Computed properties of RbSr2O6I (R-3)

The starting structure is a calculated one from the Alexandria database (agm004950603).

Our DFT code relaxed the cell in r2SCAN, with our DFT code's soft PAW datasets, plane waves to 500 eV, Gaussian smearing of 0.02 eV. That geometry also served for the hybrid HSE06 (VASP). A copy was also relaxed with PBEsol (our DFT code).

Computing times, on virtual CPUs of a shared AMD EPYC server
Method | k-points | One run
r2SCAN (our DFT code) | 5×5×5 | 43 s on 1 CPU
PBEsol (our DFT code) | 5×5×5 | 19 s on 1 CPU
r2SCAN+D4 (our DFT code) | 5×5×5 | 26 s on 1 CPU
TASK (VASP) | 5×5×5 | not given
HSE06 (VASP) | 3×3×3 | not given
revM11 (VASP) | 3×3×3 | not given
HSE06+BSE (VASP) | 5×5×5 | not given
One run is the wall time to compute the 10-atom cell from scratch, at fixed geometry with those k-points, plus any analysis of its bands, orbitals and charges, which differs between methods. The time of a method with +BSE in its name includes its semilocal bands and screening, but not the run whose gap it borrows.

Spin-orbit coupling is left out of the properties listed below, though the crystal holds I. The formation energy's elemental references include the I2 molecule.

Property | r2SCAN | HSE06 | PBEsol
Band gap (eV) | 3.42 | 4.50 | 2.62
Formation energy (eV/atom) | −1.896 | n/a | −1.823
Volume per atom (Å³) | 16.52 | n/a | 16.40
Mean static permittivity | 8.9 | n/a | 9.4
Bulk modulus (GPa) | n/a | n/a | 55
Harmonic-mean electron mass (m_e) | 0.557 | n/a | 0.561

In r2SCAN the gap is indirect; the valence edge is mainly O p. revM11 typically makes a semiconductor's gap 4.3 eV too wide. The hybrid revM11 in the program VASP disagrees on the band gap, giving 9.92 eV. TASK in the program VASP disagrees on the harmonic-mean electron mass, giving 0.934 m_e. Excitons were added by the Bethe-Salpeter equation (HSE06+BSE, in VASP), on PBEsol bands moved rigidly to the gap of HSE06. In tests, such excitons' binding energies lay up to 35% above those of published calculations. The ions are held still. In a polar crystal their screening weakens the real binding, at times severalfold if it is well under 1 eV. The equation's k-mesh and limited bands can put its refractive index 5% off, or 10% near the absorption edge. HSE06's gap is often 1 to 3 eV too narrow in a wide-gap crystal, and about 1 eV in a thin film, which puts the excitons too low by as much, and an index up to 15% too high. In HSE06+BSE, the lowest direct exciton's binding energy is 1.76 eV and the mean refractive index at 589 nm is 1.87. The binding energy counts from the smallest direct gap, and that exciton is dark or weak.

At 0 K, r2SCAN finds no imaginary vibration at the zone centre.

The crystal is trigonal (R-3). Its primitive cell in extended XYZ format, in Å:
10
Lattice="3.1487 1.8179 4.8096 -3.1487 1.8179 4.8096 0 -3.6358 4.8096" pbc="T T T"
O -0.775 1.315 6.104
O 0.775 -1.315 8.325
O -0.751 -1.329 6.104
O 0.751 1.329 8.325
O 1.526 0.014 6.104
O -1.526 -0.014 8.325
Rb 0 0 0
Sr 0 0 3.905
Sr 0 0 10.524
I 0 0 7.214